Relaxed structures: MgMn4O8

In MgMn4O8, every Mn atom was replaced by Tc or Re. Each began in the structure of MgMn4O8, and the atoms and the lattice relaxed within its symmetry.

MgTc4O8 (R-3m), held on the lattice of MgMn4O8, relaxed in PBEsol (Quantum ESPRESSO):
{"group": "R-3m", "cell": {"a": 5.588, "c": 14.885}, "sites": [["Mg", "3b", 0, 0, 0.5], ["O", "6c", 0, 0, 0.2504], ["O", "18h", 0.0006, 0.5003, 0.2479], ["Tc", "3a", 0, 0, 0], ["Tc", "9e", 0, 0.5, 0]]}
